NbTiWCo (P4mm)

NbTiWCo was built from HfTiMoCo (P4mm) by replacing Hf by Nb, then replacing Mo by W.

The geometry is from r2SCAN (VASP, 450 eV cutoff) under symmetry constraints. Single-point runs followed with RPA@r2SCAN (VASP). Values from PBEsol (VASP) follow a separate relaxation.

Computing times, on virtual CPUs of a shared Intel Xeon server
Method | k-points | One run
r2SCAN (VASP) | 12×12×6 | not given
r2SCAN (GPAW) | 12×12×6 | 2.1 min on 6 CPUs
PBEsol (VASP) | 12×12×6 | not given
r2SCAN-L (VASP) | 12×12×6 | not given
RPA@r2SCAN (VASP) | n/a | not given
One run is the wall time to compute the 4-atom cell from scratch, at fixed geometry with those k-points, plus any analysis of its bands, orbitals and charges, which differs between methods. The RPA's time for a cell covers about twenty starts of its program, on the primitive cell and several k-meshes, which count as one run.

The properties listed below are for a state with no moment on Co. The RPA's numerical error is about 5 meV per atom in a crystal with a clear gap and 15 in one without, or at times three times that, so it doesn't resolve smaller differences. Its formation energies count from magnetic elements whose own energies can be 0.1 to 0.2 eV per atom off. The density of states is a broadened average over interpolated bands, and can be 20% or more from the value at the Fermi level itself. The k-mesh alone can make changes of about 3% in the density of states, so its trend here is hardly resolved.

Property | Method and value
Formation energy (eV/atom) | r2SCAN gives −0.044, PBEsol gives −0.116, RPA@r2SCAN gives −0.060
Volume per atom (Å³) | r2SCAN gives 15.05, PBEsol gives 14.70
Density of states within 0.4 eV of E_F (states/eV per atom) | r2SCAN gives 0.84, PBEsol gives 0.91

It has no band gap in r2SCAN, and the states at the Fermi level are mainly Co d and W d. The hybrid HSE06 in the program VASP has no result, as it failed a test of convergence.

At 0 K, the machine-learned potential PET-OMat-S finds no imaginary vibration in a supercell of 16 atoms.

data_NbTiWCo
_symmetry_space_group_name_H-M 'P4mm'
_symmetry_Int_Tables_number 99
_cell_length_a 3.135
_cell_length_b 3.135
_cell_length_c 6.128
_cell_angle_alpha 90
_cell_angle_beta 90
_cell_angle_gamma 90
loop_
_atom_site_label
_atom_site_fract_x
_atom_site_fract_y
_atom_site_fract_z
Ti1 0 0 0.4819
Co1 0.5 0.5 0.2397
W1 0.5 0.5 0.736
Nb1 0 0 0.9965